Relaxed structures: Sc3S4

In Sc3S4, one Sc atom in 12 (site 2 of 2) was replaced by Lu, Hf or Bi. All runs used one cell of 28 atoms, in which the atoms and the lattice relaxed.

Lu substituting for Sc (site 2 of 2) in Sc3S4 (Cmmm), 1 in 12, relaxed in r2SCAN (VASP):
{"group": "C2/m", "cell": {"a": 12.674, "b": 14.789, "c": 7.441, "beta": 125.64}, "sites": [["Lu", "2d", 0, 0.5, 0.5], ["S", "4i", 0.2464, 0, 0.2355], ["S", "4i", 0.2498, 0.5, 0.2431], ["S", "8j", 0.0016, 0.3731, 0.2483], ["S", "8j", 0.0027, 0.1246, 0.2532], ["S", "8j", 0.25, 0.2508, 0.758], ["Sc", "2a", 0, 0, 0], ["Sc", "2b", 0, 0.5, 0], ["Sc", "2c", 0, 0, 0.5], ["Sc", "4g", 0, 0.2482, 0], ["Sc", "4h", 0, 0.249, 0.5], ["Sc", "8j", 0.249, 0.1256, 0.9961]]}

Lu substituting for Sc (site 2 of 2) in Sc3S4 (Cmmm), 1 in 12, relaxed in PBEsol (VASP):
{"group": "C2/m", "cell": {"a": 12.503, "b": 14.582, "c": 7.339, "beta": 125.61}, "sites": [["Lu", "2d", 0, 0.5, 0.5], ["S", "4i", 0.2461, 0, 0.2383], ["S", "4i", 0.2498, 0.5, 0.2464], ["S", "8j", 0.0035, 0.3729, 0.2498], ["S", "8j", 0.0046, 0.1246, 0.2553], ["S", "8j", 0.25, 0.2508, 0.7547], ["Sc", "2a", 0, 0, 0], ["Sc", "2b", 0, 0.5, 0], ["Sc", "2c", 0, 0, 0.5], ["Sc", "4g", 0, 0.2478, 0], ["Sc", "4h", 0, 0.249, 0.5], ["Sc", "8j", 0.249, 0.1255, 0.9961]]}

Hf substituting for Sc (site 2 of 2) in Sc3S4 (Cmmm), 1 in 12, relaxed in r2SCAN (VASP):
{"group": "C2/m", "cell": {"a": 12.595, "b": 14.722, "c": 7.384, "beta": 125.69}, "sites": [["Hf", "2a", 0, 0, 0], ["S", "4i", 0.2472, 0, 0.2444], ["S", "4i", 0.2498, 0, 0.758], ["S", "8j", 0.003, 0.375, 0.2537], ["S", "8j", 0.0047, 0.1238, 0.2522], ["S", "8j", 0.2499, 0.2498, 0.7563], ["Sc", "2b", 0, 0.5, 0], ["Sc", "2c", 0, 0, 0.5], ["Sc", "2d", 0, 0.5, 0.5], ["Sc", "4g", 0, 0.2505, 0], ["Sc", "4h", 0, 0.2492, 0.5], ["Sc", "8j", 0.2497, 0.1252, 0.0006]]}

Hf substituting for Sc (site 2 of 2) in Sc3S4 (Cmmm), 1 in 12, relaxed in PBEsol (VASP):
{"group": "C2/m", "cell": {"a": 12.433, "b": 14.521, "c": 7.283, "beta": 125.68}, "sites": [["Hf", "2a", 0, 0, 0], ["S", "4i", 0.2482, 0, 0.2484], ["S", "4i", 0.2498, 0, 0.7543], ["S", "8j", 0.0048, 0.375, 0.2553], ["S", "8j", 0.0065, 0.1243, 0.2549], ["S", "8j", 0.25, 0.2499, 0.753], ["Sc", "2b", 0, 0.5, 0], ["Sc", "2c", 0, 0, 0.5], ["Sc", "2d", 0, 0.5, 0.5], ["Sc", "4g", 0, 0.2505, 0], ["Sc", "4h", 0, 0.2494, 0.5], ["Sc", "8j", 0.2497, 0.1252, 0.0002]]}

Bi substituting for Sc (site 2 of 2) in Sc3S4 (Cmmm), 1 in 12, relaxed in r2SCAN (VASP):
{"group": "C2/m", "cell": {"a": 12.71, "b": 14.871, "c": 7.522, "beta": 125.43}, "sites": [["Bi", "2d", 0, 0.5, 0.5], ["S", "4i", 0.2412, 0, 0.2208], ["S", "4i", 0.2487, 0.5, 0.2436], ["S", "8j", 0.0003, 0.3701, 0.2404], ["S", "8j", 0.003, 0.1238, 0.2549], ["S", "8j", 0.2496, 0.2529, 0.7595], ["Sc", "2a", 0, 0, 0], ["Sc", "2b", 0, 0.5, 0], ["Sc", "2c", 0, 0, 0.5], ["Sc", "4g", 0, 0.2418, 0], ["Sc", "4h", 0, 0.2463, 0.5], ["Sc", "8j", 0.2483, 0.1264, 0.989]]}

Bi substituting for Sc (site 2 of 2) in Sc3S4 (Cmmm), 1 in 12, relaxed in PBEsol (VASP):
{"group": "C2/m", "cell": {"a": 12.534, "b": 14.667, "c": 7.423, "beta": 125.32}, "sites": [["Bi", "2d", 0, 0.5, 0.5], ["S", "4i", 0.2407, 0, 0.2221], ["S", "4i", 0.2488, 0.5, 0.2471], ["S", "8j", 0.0018, 0.3696, 0.2412], ["S", "8j", 0.005, 0.1236, 0.2571], ["S", "8j", 0.2496, 0.2533, 0.7563], ["Sc", "2a", 0, 0, 0], ["Sc", "2b", 0, 0.5, 0], ["Sc", "2c", 0, 0, 0.5], ["Sc", "4g", 0, 0.2412, 0], ["Sc", "4h", 0, 0.2462, 0.5], ["Sc", "8j", 0.2481, 0.1265, 0.9883]]}
